Mg2Zn2Al (P4/mbm)

The starting structure is a calculated one from the Alexandria database (agm002992136).

Structure relaxed by r2SCAN in our DFT code. Relaxed separately: PBEsol (our DFT code), the machine-learned potential PET-OMAD-S and N12 (VASP).

Computing times, on virtual CPUs of a shared AMD EPYC server
Method | k-points | One run
r2SCAN (our DFT code) | 5×5×8 | 36 s on 1 CPU
r2SCAN (VASP) | 5×5×8 | not given
PBEsol (our DFT code) | 5×5×8 | 24 s on 1 CPU
N12 (VASP) | 5×5×8 | not given
r2SCAN (our DFT code, second run) | 5×5×8 | 25 s on 1 CPU
HSE06 (our DFT code) | 5×5×8 | 38 s on 6 CPUs
HSEsol (our DFT code) | 5×5×8 | 57 s on 6 CPUs
PET-OMAD-S | n/a | under 1 s on 1 CPU
One run is the wall time to compute the 10-atom cell from scratch, at fixed geometry with those k-points, plus any analysis of its bands, orbitals and charges, which differs between methods.

N12 is a nonseparable gradient functional of the Minnesota family, fitted to molecules and solids. The density of states is a broadened average over interpolated bands, and can be 20% or more from the value at the Fermi level itself.

Property | Method and value
Formation energy (eV/atom) | r2SCAN gives −0.040, PBEsol gives −0.037, PET-OMAD-S gives −0.043, N12 gives 0.001
Volume per atom (Å³) | r2SCAN gives 18.08, PBEsol gives 17.97, PET-OMAD-S gives 17.92, N12 gives 17.81
Bulk modulus (GPa) | PBEsol gives 61, PET-OMAD-S gives 57
Density of states at E_F (states/eV per atom) | r2SCAN gives 0.35, PBEsol gives 0.38, N12 gives 0.37
Highest phonon at Γ (cm⁻¹) | PBEsol gives 282, PET-OMAD-S gives 270, N12 gives 291

It has no band gap in r2SCAN. It has none in HSE06 or HSEsol either.

At 0 K, PBEsol finds no imaginary vibration at the zone centre.

{"space_group": "P4/mbm (No. 127)", "abc_angstrom": [6.603, 6.603, 4.146], "angles": [90, 90, 90], "sites": [["Mg", "4g", 0.3309, 0.1691, 0], ["Al", "2b", 0, 0, 0.5], ["Zn", "4h", 0.1326, 0.3674, 0.5]]}